Cs2LiAsBr6 (P4/mmm)

This crystal was modelled from Cs2CuBiI6 (P4/mmm; itself made from CsPbI3 by substitution) by replacing I by Br, then replacing Bi by As, then replacing Cu by Li.

How was it computed?
We optimised the atoms and lattice with plane-wave PBEsol in Quantum ESPRESSO, keeping the symmetry. For comparison we relaxed it with the machine-learned potential PET-MAD-S 1.6.

Computing times, on virtual CPUs of a shared server
Method | k-points | One run
PBEsol (Quantum ESPRESSO) | 6×6×3 | 3.9 min on 8 CPUs
revTPSS (VASP) | 6×6×3 | not given
PET-MAD-S 1.6 | n/a | under 1 s on 1 CPU
One run is the wall time to compute the 10-atom cell from scratch, at fixed geometry with those k-points, plus any analysis of its bands, orbitals and charges, which differs between methods.

A machine-learned potential finds that this structure, once disturbed, distorts and gains at least 28 meV per atom. The density of states is a broadened average over interpolated bands, and can be 20% or more from the value at the Fermi level itself. The orbitals' densities at the program's own Fermi level add up to more than the PBEsol density of states. Two such values in three are over 10% too low, and some by half. The formation energy's elemental references include the Br2 molecule.

What does the calculation predict?
Property | Method and value
Formation energy (eV/atom) | PBEsol gives −1.337, PET-MAD-S 1.6 gives −1.466
Volume per atom (Å³) | PBEsol gives 31.33, PET-MAD-S 1.6 gives 32.38
Bulk modulus (GPa) | PET-MAD-S 1.6 gives 18
Density of states at E_F (states/eV per atom) | PBEsol gives 0.16

It has no band gap in PBEsol, and the states at the Fermi level are mainly Br p and As p.

What is known of its stability?
At 0 K, PET-MAD-S 1.6 finds it unstable, with imaginary vibration at the zone centre (down to 132i cm⁻¹).

Where are the atoms?
The crystal is tetragonal (P4/mmm). Its primitive cell in POSCAR format:
Cs2LiAsBr6
1.0
5.3109 0 0
0 5.3109 0
0 0 11.1093
Li Br Cs As
1 6 2 1
Direct
0 0 0
0 0.5 0
0.5 0 0
0 0 0.2674
0 0.5 0.5
0.5 0 0.5
0 0 0.7326
0.5 0.5 0.2196
0.5 0.5 0.7804
0 0 0.5